Tetragonal Ca3Ni4Si4N3 from first principles

The starting structure is a calculated one, made by putting other elements into a structure from the Materials Project or the Crystallography Open Database and relaxing it with the learned potential PET-OMat.

How was it computed?
r2SCAN: meta-GGA DFT (our DFT code), gave the structure
PBEsol: plane-wave DFT (our DFT code), relaxed for itself
MACE-MPA-0: machine-learned potential, relaxed for itself
HSE03: hybrid DFT (our DFT code), relaxed for itself

Computing times, on virtual CPUs of a shared AMD EPYC server
Method | k-points | One run
r2SCAN (our DFT code) | 8×8×8 | 90 s on 1 CPU
r2SCAN (VASP) | 8×8×8 | not given
PBEsol (our DFT code) | 8×8×8 | 68 s on 1 CPU
r2SCAN+rVV10 (our DFT code) | 8×8×8 | 63 s on 1 CPU
HSE03 (our DFT code) | 8×8×8 | 38 s on 16 CPUs
HSE06 (our DFT code) | 8×8×8 | 44 s on 16 CPUs
MACE-MPA-0 | n/a | under 1 s on 1 CPU
PBEsol+DMFT (w2dynamics) | 10×10×10 | not given
One run is the wall time to compute the 14-atom cell from scratch, at fixed geometry with those k-points, plus any analysis of its bands, orbitals and charges, which differs between methods. DMFT's k-points and times are for primitive cells, which can have fewer atoms, and one run covers its bands and all the iterations of its loop.

The properties listed below are for a state with no moment on Ni. HSE03 tends to make a metal's bands too wide and its moments too large, so a GGA is often nearer to measurement. HSE03 is the screened hybrid HSE with about the range that was first printed for it, which is shorter than HSE06's. The density of states is a broadened average over interpolated bands, and can be 20% or more from the value at the Fermi level itself. The k-mesh alone can make changes of about 3% in the density of states, so its trend here is hardly resolved.

Where are the atoms?
The crystal is tetragonal (I4/mmm). Its primitive cell in POSCAR format:
Ca3Ni4Si4N3
1.0
0 -3.6308 0
-3.6308 0 0
1.8154 -1.8154 -14.6484
N Si Ca Ni
3 4 3 4
Direct
0.5 0.5 0
0.2088 0.7912 0.5825
0.7912 0.2088 0.4175
0.1512 0.8488 0.6975
0.8488 0.1512 0.3025
0.4411 0.5589 0.1179
0.5589 0.4411 0.8821
0 0 0
0.2901 0.7099 0.4197
0.7099 0.2901 0.5803
0.6039 0.8961 0.7921
0.3961 0.1039 0.2079
0.1039 0.3961 0.7921
0.8961 0.6039 0.2079

What does the calculation predict?
Formation energy (eV/atom): r2SCAN gives −0.935, PBEsol gives −0.921, MACE-MPA-0 gives −0.851
Bulk modulus (GPa): PBEsol gives 131, MACE-MPA-0 gives 91
Density of states within 0.4 eV of E_F (states/eV per atom): r2SCAN gives 0.26, PBEsol gives 0.27, HSE03 gives 0.20

rMGGAC in the program VASP has no result, as it failed a test of convergence.

What is known of its stability?
At 0 K, PBEsol finds no imaginary vibration at the zone centre.